Computed properties of NbPt (P2/m)

This crystal was modelled from NbRh (P2/m) by replacing Rh by Pt.

We optimised the atoms and lattice with plane-wave r2SCAN in VASP, keeping the symmetry. For comparison we relaxed it with PBEsol (VASP), the machine-learned potential MACE-MPA-0 and SCAN (VASP).

Computing times, on virtual CPUs of a shared Intel Xeon server
Method | k-points | One run
r2SCAN (VASP) | 8×13×5 | 3.1 min on 6 CPUs
PBEsol (VASP) | 8×13×5 | 3.2 min on 1 CPU
SCAN (VASP) | 8×13×5 | 3.6 min on 12 CPUs
MACE-MPA-0 | n/a | under 1 s on 1 CPU
One run is the wall time to compute the 6-atom cell from scratch, at fixed geometry with those k-points, plus any analysis of its bands, orbitals and charges, which differs between methods.

Optical values are for the mean permittivity over polarisations, from direct transitions, broadened by 0.1 eV or more, and lack excitons, local fields and phonons. They have a k-mesh of their own (14×22×8), which can leave them a few per cent off. Free electrons have Gaussian fillings of 0.2 eV here, and an assumed damping of 0.1 eV. In tests on known metals, the reflectance of orange or red light was typically 5 points off, but up to 30 in coloured ones such as copper and gold. In tests on known crystals, the index and extinction at 193 nm were typically 0.1 off, and at times 0.6. The density of states is a broadened average over interpolated bands, and can be 20% or more from the value at the Fermi level itself.

The crystal is monoclinic (P2/m). Its primitive cell in fractional coordinates:
a, b, c = 5.004, 2.796, 7.097 Å; α, β, γ = 90°, 102.01°, 90°
Nb 0 0 0
Nb 0.2327 0 0.6716
Nb 0.7673 0 0.3284
Pt 0.5 0.5 0
Pt 0.2705 0.5 0.3353
Pt 0.7295 0.5 0.6647

At 0 K, PBEsol finds no imaginary vibration at the zone centre.

Property | r2SCAN | PBEsol | MACE-MPA-0 | SCAN
Formation energy (eV/atom) | −0.718 | −0.687 | −0.636 | −0.883
Volume per atom (Å³) | 16.19 | 15.84 | 16.52 | 15.78
Reflectance at 589 nm (%) | 59.5 | 59.5 | n/a | n/a
Refractive index at 589 nm | 3.45 | 3.54 | n/a | n/a
Extinction coefficient at 193 nm | 2.53 | 2.54 | n/a | n/a
Bulk modulus (GPa) | n/a | n/a | 229 | n/a
Density of states at E_F (states/eV per atom) | 0.53 | 0.56 | n/a | 0.45
Highest phonon at Γ (cm⁻¹) | n/a | 239 | 206 | n/a

It has no band gap in r2SCAN, and the states at the Fermi level are mainly Nb d and Pt d.